Computed properties of Ti4Ir2Co4NiPtAl4 (I-42m)

Ti4Ir2Co4NiPtAl4 was built from Ti2IrCo2PtAl2 (P-4m2) by replacing 50% of the Pt by Ni in an ordered pattern.

The geometry is from r2SCAN (VASP, 450 eV cutoff) under symmetry constraints. Values from PBEsol (VASP) and the machine-learned potential PET-OMat-S follow a separate relaxation.

Computing times, on virtual CPUs of a shared Intel Xeon server
Method | k-points | One run
r2SCAN (VASP) | 6×6×6 | not given
PBEsol (VASP) | 6×6×6 | not given
PET-OMat-S | n/a | under 1 s on 1 CPU
PBEsol+DMFT (w2dynamics) | 6×6×6 | 15 min on 16 CPUs
One run is the wall time to compute the 16-atom cell from scratch, at fixed geometry with those k-points, plus any analysis of its bands, orbitals and charges, which differs between methods. DMFT's k-points and times are for primitive cells, which can have fewer atoms, and one run covers its bands and all the iterations of its loop.

r2SCAN tends to overstate a metal's moments. Bulk Ti4Ir2Co4NiPtAl4 was computed with parallel spins. At its relaxed geometry under PBEsol, one antiparallel start ends within 15 meV per magnetic atom, so the true order is left open. That test may not hold for r2SCAN, which finds much larger moments.

The crystal is tetragonal (I-42m). Its primitive cell in POSCAR format:
Ti4Ir2Co4NiPtAl4
1.0
-4.2343 4.2343 0
-4.2343 -4.2343 0
4.2343 0 5.9694
Al Ti Co Ir Ni Pt
4 4 4 2 1 1
Direct
0.6193 0.1286 0.7479
0.1286 0.6193 0.7479
0.8807 0.8807 0.2521
0.3714 0.3714 0.2521
0.3693 0.8801 0.2494
0.8801 0.3693 0.2494
0.1307 0.1307 0.7506
0.6199 0.6199 0.7506
0.998 0.998 0.9959
0.502 0.502 0.0041
0.25 0.75 0.5
0.75 0.25 0.5
0 0.5 0
0.5 0 0
0.25 0.25 0.5
0.75 0.75 0.5

Property | r2SCAN | PBEsol | PET-OMat-S
Formation energy (eV/atom) | −0.844 | −0.761 | −0.755
Spin moment per atom (μB) | 0.37 | 0.18 | n/a
Volume per atom (Å³) | 13.38 | 12.98 | 13.48
Bulk modulus (GPa) | n/a | n/a | 176

It has no band gap in r2SCAN, and the states at the Fermi level are mainly Ti d and Co d. Dynamical mean-field theory (PBEsol+DMFT in w2dynamics; U = 7.3 eV and J = 0.88 eV on Co d; U = 8.5 eV and J = 0.93 eV on Ni d; U = 3.7 eV and J = 0.57 eV on Ti d) describes the paramagnet at 600 K. Such results depend on U and J. The paramagnet is a metal whose quasiparticles are damped, so its mass enhancement is rough. It has a mass enhancement of 2.1 and unscreened d moments of up to 0.8 μB.

At 0 K, PET-OMat-S finds no imaginary vibration in a supercell of 64 atoms.